Hexagonal LaAuAl from first principles

LaAuAl was derived from LaPdGa (P-6m2) by replacing Ga by Al, then replacing Pd by Au.

Our DFT code relaxed the cell in r2SCAN, with our DFT code's soft PAW datasets, plane waves to 500 eV, Gaussian smearing of 0.1 eV. That geometry also served for the hybrid HSE06 (our DFT code). A copy was also relaxed with PBEsol (GPAW).

Computing times, on virtual CPUs of a shared AMD EPYC server
Method | k-points | One run
r2SCAN (our DFT code) | 9×9×9 | 25 s on 1 CPU
r2SCAN (GPAW) | 9×9×9 | not given
PBEsol (GPAW) | 9×9×9 | not given
rSCAN (VASP) | 9×9×9 | not given
MS-PBEl (VASP) | 9×9×9 | not given
HSE06 (our DFT code) | 7×7×7 | 42 s on 2 CPUs
RPA@r2SCAN (VASP) | n/a | not given
One run is the wall time to compute the 3-atom cell from scratch, at fixed geometry with those k-points, plus any analysis of its bands, orbitals and charges, which differs between methods. The RPA's time for a cell covers about twenty starts of its program, on the primitive cell and several k-meshes, which count as one run.

A machine-learned potential finds that this structure, once disturbed, distorts and gains at least 36 meV per atom. The Fermi velocity is from interpolated bands, which at times puts it 10 to 20% too low. HSE06 tends to make a metal's bands too wide and its moments too large, so a GGA is often nearer to measurement. The density of states is a broadened average over interpolated bands, and can be 20% or more from the value at the Fermi level itself.

data_LaAuAl
_symmetry_space_group_name_H-M 'P-6m2'
_symmetry_Int_Tables_number 187
_cell_length_a 4.617
_cell_length_b 4.617
_cell_length_c 3.954
_cell_angle_alpha 90
_cell_angle_beta 90
_cell_angle_gamma 120
loop_
_atom_site_label
_atom_site_fract_x
_atom_site_fract_y
_atom_site_fract_z
Al1 0.6667 0.3333 0.5
Au1 0.3333 0.6667 0.5
La1 0 0 0

Formation energy (eV/atom): r2SCAN gives −0.782, PBEsol gives −0.711
Volume per atom (Å³): r2SCAN gives 24.33, PBEsol gives 23.42
Density of states at E_F (states/eV per atom): r2SCAN gives 0.80, HSE06 gives 0.68, PBEsol gives 0.95
Mean Fermi velocity (10⁵ m/s): r2SCAN gives 3.6, HSE06 gives 3.9, PBEsol gives 3.3

It has no band gap in r2SCAN. It has none in HSE06 either.

At 0 K, local-orbital optB88-vdW in the program SIESTA finds no imaginary vibration at the zone centre, though the machine-learned potential SevenNet-0 finds it unstable, with imaginary vibration in a supercell of 48 atoms (down to 68i cm⁻¹). The RPA's numerical error is about 5 meV per atom in a crystal with a clear gap and 15 in one without, or at times three times that, so it doesn't resolve smaller differences. In RPA@r2SCAN (VASP), at the r2SCAN geometry, this crystal's formation energy from the elements is −0.687 eV/atom.